Relaxed structures: Ti

In pure Ti, one Ti atom in 36 (14-fold site) was replaced by Al or Ge. All runs used one cell of 36 atoms, in which the atoms and the lattice relaxed.

Ti (P6/mmm), relaxed in r2SCAN+D3(BJ)-ATM:
{"group": "P6/mmm", "cell": {"a": 4.546, "c": 2.811}, "sites": [["Ti", "1a", 0, 0, 0], ["Ti", "2d", "1/3", "2/3", 0.5]]}

Al substituting for Ti (14-fold site) in Ti (P6/mmm), 1 in 36, relaxed in r2SCAN:
{"group": "P6/mmm", "cell": {"a": 9.118, "c": 8.452}, "sites": [["Al", "1a", 0, 0, 0], ["Ti", "2d", "1/3", "2/3", 0.5], ["Ti", "2e", 0, 0, 0.3333], ["Ti", "3f", 0, 0.5, 0], ["Ti", "4h", "1/3", "2/3", 0.1669], ["Ti", "6i", 0, 0.5, 0.3326], ["Ti", "6m", 0.1666, 0.3332, 0.5], ["Ti", "12o", 0.1664, 0.3329, 0.1661]]}

Al substituting for Ti (14-fold site) in Ti (P6/mmm), 1 in 36, relaxed in PBEsol:
{"group": "P6/mmm", "cell": {"a": 9.018, "c": 8.374}, "sites": [["Al", "1a", 0, 0, 0], ["Ti", "2d", "1/3", "2/3", 0.5], ["Ti", "2e", 0, 0, 0.3332], ["Ti", "3f", 0, 0.5, 0], ["Ti", "4h", "1/3", "2/3", 0.1668], ["Ti", "6i", 0, 0.5, 0.3327], ["Ti", "6m", 0.1665, 0.333, 0.5], ["Ti", "12o", 0.1664, 0.3329, 0.1664]]}

Al substituting for Ti (14-fold site) in Ti (P6/mmm), 1 in 36, relaxed in r2SCAN+D3(BJ)-ATM:
{"group": "P6/mmm", "cell": {"a": 9.072, "c": 8.417}, "sites": [["Al", "1a", 0, 0, 0], ["Ti", "2d", "1/3", "2/3", 0.5], ["Ti", "2e", 0, 0, 0.3331], ["Ti", "3f", 0, 0.5, 0], ["Ti", "4h", "1/3", "2/3", 0.1669], ["Ti", "6i", 0, 0.5, 0.3326], ["Ti", "6m", 0.1666, 0.3332, 0.5], ["Ti", "12o", 0.1663, 0.3327, 0.1661]]}

Al substituting for Ti (14-fold site) in Ti (P6/mmm), 1 in 36, relaxed in HSE06:
{"group": "P6/mmm", "cell": {"a": 9.104, "c": 8.431}, "sites": [["Al", "1a", 0, 0, 0], ["Ti", "2d", "1/3", "2/3", 0.5], ["Ti", "2e", 0, 0, 0.3325], ["Ti", "3f", 0, 0.5, 0], ["Ti", "4h", "1/3", "2/3", 0.1671], ["Ti", "6i", 0, 0.5, 0.3326], ["Ti", "6m", 0.1667, 0.3334, 0.5], ["Ti", "12o", 0.1666, 0.3333, 0.166]]}

Ge substituting for Ti (14-fold site) in Ti (P6/mmm), 1 in 36, relaxed in r2SCAN:
{"group": "P6/mmm", "cell": {"a": 9.123, "c": 8.416}, "sites": [["Ge", "1a", 0, 0, 0], ["Ti", "2d", "1/3", "2/3", 0.5], ["Ti", "2e", 0, 0, 0.3323], ["Ti", "3f", 0, 0.5, 0], ["Ti", "4h", "1/3", "2/3", 0.1668], ["Ti", "6i", 0, 0.5, 0.3325], ["Ti", "6m", 0.1665, 0.333, 0.5], ["Ti", "12o", 0.1663, 0.3325, 0.1658]]}

Ge substituting for Ti (14-fold site) in Ti (P6/mmm), 1 in 36, relaxed in PBEsol:
{"group": "P6/mmm", "cell": {"a": 9.023, "c": 8.337}, "sites": [["Ge", "1a", 0, 0, 0], ["Ti", "2d", "1/3", "2/3", 0.5], ["Ti", "2e", 0, 0, 0.3319], ["Ti", "3f", 0, 0.5, 0], ["Ti", "4h", "1/3", "2/3", 0.1667], ["Ti", "6i", 0, 0.5, 0.3325], ["Ti", "6m", 0.1664, 0.3328, 0.5], ["Ti", "12o", 0.166, 0.3321, 0.1661]]}

Ge substituting for Ti (14-fold site) in Ti (P6/mmm), 1 in 36, relaxed in r2SCAN+D3(BJ)-ATM:
{"group": "P6/mmm", "cell": {"a": 9.078, "c": 8.38}, "sites": [["Ge", "1a", 0, 0, 0], ["Ti", "2d", "1/3", "2/3", 0.5], ["Ti", "2e", 0, 0, 0.3322], ["Ti", "3f", 0, 0.5, 0], ["Ti", "4h", "1/3", "2/3", 0.1668], ["Ti", "6i", 0, 0.5, 0.3325], ["Ti", "6m", 0.1665, 0.3331, 0.5], ["Ti", "12o", 0.1661, 0.3323, 0.1658]]}

Ge substituting for Ti (14-fold site) in Ti (P6/mmm), 1 in 36, relaxed in HSE06:
{"group": "P6/mmm", "cell": {"a": 9.11, "c": 8.395}, "sites": [["Ge", "1a", 0, 0, 0], ["Ti", "2d", "1/3", "2/3", 0.5], ["Ti", "2e", 0, 0, 0.3319], ["Ti", "3f", 0, 0.5, 0], ["Ti", "4h", "1/3", "2/3", 0.1672], ["Ti", "6i", 0, 0.5, 0.3326], ["Ti", "6m", 0.1666, 0.3332, 0.5], ["Ti", "12o", 0.1665, 0.333, 0.1658]]}
